Relaxed structures: YC

Films of YC with (010) faces were cut to different thicknesses. Each has the bulk's composition, and bare surfaces. The in-plane lattice was held at the bulk's, and all atoms relaxed.

The (010) surface of YC (C2/m), 3.5 Å film, relaxed in r2SCAN:
16
Lattice="9.343 0.0484 0 -0.7272 8.8814 0 0 0 14.7435" pbc="T T F"
Y 5.696 1.983 6.046
Y 2.92 6.946 6.046
C 4.01 0.342 6.647
C 4.606 8.588 6.647
C 3.617 1.671 6.854
C 4.999 7.259 6.854
Y 1.493 0.811 7.006
Y 7.122 8.119 7.006
Y 2.814 3.654 7.738
Y 5.801 5.276 7.738
C 0.691 2.794 7.89
C 7.925 6.135 7.89
C 0.298 4.123 8.096
C 8.318 4.807 8.096
Y 7.955 2.53 8.697
Y 0.661 6.4 8.697

The (010) surface of YC (C2/m), 3.5 Å film, relaxed in PBEsol:
16
Lattice="9.204 -0.0069 0 -0.7683 8.7605 0 0 0 14.7435" pbc="T T F"
Y 5.624 1.905 6.029
Y 2.812 6.848 6.029
C 3.945 0.32 6.697
C 4.491 8.433 6.697
C 3.573 1.656 6.91
C 4.862 7.097 6.91
Y 1.492 0.747 7.049
Y 6.944 8.006 7.049
Y 2.726 3.63 7.695
Y 5.71 5.124 7.695
C 0.644 2.72 7.833
C 7.791 6.033 7.833
C 0.273 4.057 8.047
C 8.162 4.697 8.047
Y 7.798 2.465 8.714
Y 0.638 6.289 8.714

The (010) surface of YC (C2/m), 5.2 Å film, relaxed in r2SCAN:
24
Lattice="9.343 0.0484 0 -0.7272 8.8814 0 0 0 16.487" pbc="T T F"
Y 1.786 0.848 6.543
Y 6.83 8.082 6.543
Y 5.12 1.719 6.609
C 0.817 2.909 6.604
C 7.799 6.021 6.604
Y 3.496 7.211 6.609
C 0.235 4.105 6.716
C 8.381 4.825 6.716
C 3.884 0.172 8.243
C 3.377 1.541 8.243
Y 8.413 2.48 8.243
Y 2.433 3.726 8.243
Y 6.183 5.204 8.243
Y 0.203 6.449 8.243
C 5.238 7.389 8.243
C 4.732 8.758 8.243
C 0.235 4.105 9.771
C 8.381 4.825 9.771
Y 1.786 0.848 9.944
Y 5.12 1.719 9.878
C 0.817 2.909 9.883
C 7.799 6.021 9.883
Y 3.496 7.211 9.878
Y 6.83 8.082 9.944

The (010) surface of YC (C2/m), 5.2 Å film, relaxed in PBEsol:
24
Lattice="9.204 -0.0069 0 -0.7683 8.7605 0 0 0 16.487" pbc="T T F"
Y 1.74 0.805 6.576
Y 5.032 1.668 6.624
C 0.796 2.861 6.603
C 7.639 5.892 6.603
Y 3.404 7.085 6.624
Y 6.696 7.948 6.576
C 0.251 4.082 6.769
C 8.184 4.672 6.769
C 3.824 0.142 8.243
C 3.311 1.505 8.243
Y 8.262 2.443 8.243
Y 2.374 3.669 8.243
Y 6.061 5.084 8.243
Y 0.173 6.311 8.243
C 5.125 7.249 8.243
C 4.612 8.611 8.243
C 0.251 4.082 9.718
C 8.184 4.672 9.718
Y 1.74 0.805 9.911
Y 5.032 1.668 9.863
C 0.796 2.861 9.884
C 7.639 5.892 9.884
Y 3.404 7.085 9.863
Y 6.696 7.948 9.911

The (010) surface of YC (C2/m), 7.0 Å film, relaxed in r2SCAN:
32
Lattice="9.343 0.0484 0 -0.7272 8.8814 0 0 0 18.2304" pbc="T T F"
Y 5.004 1.7 6.436
Y 3.612 7.23 6.436
Y 1.729 0.745 6.597
C 0.759 2.811 6.568
C 0.156 4.021 6.617
C 8.459 4.909 6.617
C 7.857 6.119 6.568
Y 6.887 8.185 6.597
Y 2.418 3.638 8.139
Y 6.198 5.291 8.139
C 3.929 0.186 8.15
C 3.39 1.536 8.175
C 5.225 7.394 8.175
C 4.687 8.744 8.15
Y 8.484 2.664 8.399
Y 0.132 6.265 8.399
Y 5.167 1.849 9.831
Y 3.449 7.081 9.831
Y 1.89 0.827 10.091
C 0.917 2.929 10.055
C 0.379 4.279 10.08
C 8.237 4.651 10.08
C 7.698 6.001 10.055
Y 6.726 8.103 10.091
C 4.152 0.444 11.614
Y 2.579 3.72 11.634
Y 6.036 5.21 11.634
C 4.464 8.486 11.614
C 3.549 1.654 11.663
C 5.067 7.276 11.663
Y 8.647 2.814 11.794
Y -0.031 6.116 11.794

The (010) surface of YC (C2/m), 7.0 Å film, relaxed in PBEsol:
32
Lattice="9.204 -0.0069 0 -0.7683 8.7605 0 0 0 18.2304" pbc="T T F"
Y 4.932 1.657 6.499
Y 3.504 7.097 6.499
Y 1.7 0.706 6.631
C 0.761 2.764 6.558
C 0.152 3.973 6.605
C 8.283 4.781 6.605
C 7.675 5.99 6.558
Y 6.736 8.048 6.631
C 3.861 0.156 8.199
C 3.328 1.506 8.206
Y 2.366 3.589 8.159
Y 6.069 5.165 8.159
C 5.108 7.248 8.206
C 4.575 8.598 8.199
Y 8.343 2.593 8.376
Y 0.093 6.161 8.376
Y 5.079 1.777 9.855
Y 3.356 6.977 9.855
C 0.89 2.871 10.025
C 0.357 4.221 10.032
C 8.078 4.533 10.032
C 7.546 5.883 10.025
Y 1.852 0.788 10.071
Y 6.584 7.966 10.071
C 4.066 0.404 11.625
Y 2.518 3.671 11.599
Y 5.918 5.083 11.599
C 4.37 8.35 11.625
C 3.457 1.613 11.673
Y 8.49 2.713 11.732
Y -0.054 6.04 11.732
C 4.979 7.141 11.673

The (010) surface of YC (C2/m), 8.7 Å film, relaxed in r2SCAN:
40
Lattice="9.343 0.0484 0 -0.7272 8.8814 0 0 0 19.9739" pbc="T T F"
Y 5.079 1.712 6.533
Y 3.537 7.218 6.533
Y 1.767 0.828 6.588
C 0.839 2.936 6.576
C 7.776 5.994 6.576
Y 6.849 8.102 6.588
C 0.283 4.147 6.744
C 8.333 4.782 6.744
C 3.926 0.208 8.207
C 3.414 1.567 8.205
Y 8.437 2.631 8.245
Y 2.449 3.701 8.211
Y 6.167 5.229 8.211
Y 0.179 6.298 8.245
C 5.202 7.363 8.205
C 4.69 8.722 8.207
Y 1.838 0.804 9.987
Y 5.11 1.71 9.987
C 0.844 2.892 9.987
C 0.336 4.207 9.987
C 8.28 4.723 9.987
C 7.771 6.038 9.987
Y 3.506 7.219 9.987
Y 6.777 8.126 9.987
Y 8.437 2.631 11.729
Y 0.179 6.298 11.729
C 3.926 0.208 11.767
C 3.414 1.567 11.769
Y 2.449 3.701 11.762
Y 6.167 5.229 11.762
C 5.202 7.363 11.769
C 4.69 8.722 11.767
C 0.283 4.147 13.229
C 8.333 4.782 13.229
Y 1.767 0.828 13.386
Y 5.079 1.712 13.441
C 0.839 2.936 13.398
C 7.776 5.994 13.398
Y 3.537 7.218 13.441
Y 6.849 8.102 13.386

The (010) surface of YC (C2/m), 8.7 Å film, relaxed in PBEsol:
40
Lattice="9.204 -0.0069 0 -0.7683 8.7605 0 0 0 19.9739" pbc="T T F"
Y 1.737 0.782 6.628
Y 5.003 1.668 6.578
C 0.833 2.863 6.572
C 7.603 5.89 6.572
Y 3.433 7.086 6.578
Y 6.699 7.972 6.628
C 0.245 4.074 6.714
C 8.191 4.68 6.714
C 3.861 0.179 8.235
C 3.353 1.536 8.227
Y 2.386 3.638 8.228
Y 6.05 5.116 8.228
C 5.083 7.217 8.227
C 4.575 8.575 8.235
Y 8.318 2.564 8.268
Y 0.118 6.189 8.268
Y 1.811 0.764 9.987
Y 5.036 1.663 9.987
C 0.838 2.836 9.987
C 0.321 4.162 9.987
C 8.115 4.592 9.987
C 7.598 5.918 9.987
Y 3.399 7.091 9.987
Y 6.624 7.989 9.987
C 3.861 0.179 11.739
C 3.353 1.536 11.747
Y 8.318 2.564 11.706
Y 2.386 3.638 11.746
Y 6.05 5.116 11.746
Y 0.118 6.189 11.706
C 5.083 7.217 11.747
C 4.575 8.575 11.739
Y 1.737 0.782 13.346
C 0.245 4.074 13.26
C 8.191 4.68 13.26
Y 6.699 7.972 13.346
Y 5.003 1.668 13.396
C 0.833 2.863 13.402
C 7.603 5.89 13.402
Y 3.433 7.086 13.396
